Relaxed structures: Nb2WMo

Films of Nb2WMo with (110) faces were cut to different thicknesses. Each has the bulk's composition, and bare surfaces. The in-plane lattice was held at the bulk's, and all atoms relaxed.

Nb2WMo (P4/mmm), relaxed in r2SCAN+rVV10:
{"group": "P4/mmm", "cell": {"a": 3.214, "c": 6.433}, "sites": [["Mo", "1d", 0.5, 0.5, 0.5], ["Nb", "2g", 0, 0, 0.251], ["W", "1c", 0.5, 0.5, 0]]}

The (110) surface of Nb2WMo (P4/mmm), 4.5 Å film, relaxed in r2SCAN:
8
Lattice="6.4487 0 0 0 4.5558 0 0 0 15.2623" pbc="T T F"
Nb 1.611 2.278 6.519
Nb 4.837 2.278 6.519
Mo 3.224 0 6.63
W 0 0 6.651
W 0 2.278 8.612
Mo 3.224 2.278 8.632
Nb 1.611 0 8.743
Nb 4.837 0 8.743

The (110) surface of Nb2WMo (P4/mmm), 4.5 Å film, relaxed in PBEsol:
8
Lattice="6.402 0 0 0 4.5245 0 0 0 15.2623" pbc="T T F"
Nb 1.6 2.262 6.53
Nb 4.802 2.262 6.53
Mo 3.201 0 6.646
W 0 0 6.652
W 0 2.262 8.61
Mo 3.201 2.262 8.617
Nb 1.6 0 8.732
Nb 4.802 0 8.732

The (110) surface of Nb2WMo (P4/mmm), 4.5 Å film, relaxed in r2SCAN+rVV10:
8
Lattice="6.4332 0 0 0 4.5447 0 0 0 15.2623" pbc="T T F"
Nb 1.608 2.272 6.513
Nb 4.825 2.272 6.513
W 0 0 6.65
Mo 3.217 0 6.627
W 0 2.272 8.612
Mo 3.217 2.272 8.635
Nb 1.608 0 8.749
Nb 4.825 0 8.749

The (110) surface of Nb2WMo (P4/mmm), 6.8 Å film, relaxed in r2SCAN:
12
Lattice="6.4487 0 0 0 4.5558 0 0 0 17.5246" pbc="T T F"
Mo 3.224 0 6.531
Nb 1.611 2.278 6.506
Nb 4.838 2.278 6.506
W 0 0 6.567
Nb 1.621 0 8.762
Nb 4.828 0 8.762
W 0 2.278 8.762
Mo 3.224 2.278 8.762
W 0 0 10.958
Mo 3.224 0 10.993
Nb 1.611 2.278 11.019
Nb 4.838 2.278 11.019

The (110) surface of Nb2WMo (P4/mmm), 6.8 Å film, relaxed in PBEsol:
12
Lattice="6.402 0 0 0 4.5245 0 0 0 17.5246" pbc="T T F"
Nb 1.602 2.262 6.522
Nb 4.8 2.262 6.522
W 0 0 6.587
Mo 3.201 0 6.561
Nb 1.609 0 8.762
Nb 4.793 0 8.762
W 0 2.262 8.762
Mo 3.201 2.262 8.762
W 0 0 10.938
Mo 3.201 0 10.964
Nb 1.602 2.262 11.002
Nb 4.8 2.262 11.002

The (110) surface of Nb2WMo (P4/mmm), 6.8 Å film, relaxed in r2SCAN+rVV10:
12
Lattice="6.4332 0 0 0 4.5447 0 0 0 17.5246" pbc="T T F"
Mo 3.217 0 6.533
Nb 1.607 2.272 6.505
Nb 4.826 2.272 6.505
W 0 0 6.569
Nb 1.617 0 8.762
Nb 4.816 0 8.762
W 0 2.272 8.762
Mo 3.217 2.272 8.762
W 0 0 10.956
Mo 3.217 0 10.992
Nb 1.607 2.272 11.019
Nb 4.826 2.272 11.019

The (110) surface of Nb2WMo (P4/mmm), 9.0 Å film, relaxed in r2SCAN:
16
Lattice="6.4487 0 0 0 4.5558 0 0 0 19.787" pbc="T T F"
Mo 3.224 0 6.542
Nb 1.609 2.278 6.516
Nb 4.84 2.278 6.516
W 0 0 6.58
W 0 2.278 8.74
Mo 3.224 2.278 8.731
Nb 1.623 0 8.752
Nb 4.826 0 8.752
W 0 0 11.046
Nb 1.623 2.278 11.035
Nb 4.826 2.278 11.035
Mo 3.224 0 11.056
W 0 2.278 13.207
Mo 3.224 2.278 13.245
Nb 1.609 0 13.271
Nb 4.84 0 13.271

The (110) surface of Nb2WMo (P4/mmm), 9.0 Å film, relaxed in PBEsol:
16
Lattice="6.402 0 0 0 4.5245 0 0 0 19.787" pbc="T T F"
Nb 1.599 2.262 6.542
Nb 4.803 2.262 6.542
W 0 0 6.604
Mo 3.201 0 6.575
Mo 3.201 2.262 8.74
Nb 1.612 0 8.76
Nb 4.79 0 8.76
W 0 2.262 8.751
W 0 0 11.036
Mo 3.201 0 11.047
Nb 1.612 2.262 11.027
Nb 4.79 2.262 11.027
Nb 1.599 0 13.245
Nb 4.803 0 13.245
W 0 2.262 13.183
Mo 3.201 2.262 13.212

The (110) surface of Nb2WMo (P4/mmm), 9.0 Å film, relaxed in r2SCAN+rVV10:
16
Lattice="6.4332 0 0 0 4.5447 0 0 0 19.787" pbc="T T F"
Mo 3.217 0 6.543
Nb 1.605 2.272 6.517
Nb 4.828 2.272 6.517
W 0 0 6.583
W 0 2.272 8.743
Mo 3.217 2.272 8.734
Nb 1.619 0 8.754
Nb 4.814 0 8.754
W 0 0 11.044
Nb 1.619 2.272 11.033
Nb 4.814 2.272 11.033
Mo 3.217 0 11.053
W 0 2.272 13.204
Mo 3.217 2.272 13.244
Nb 1.605 0 13.27
Nb 4.828 0 13.27
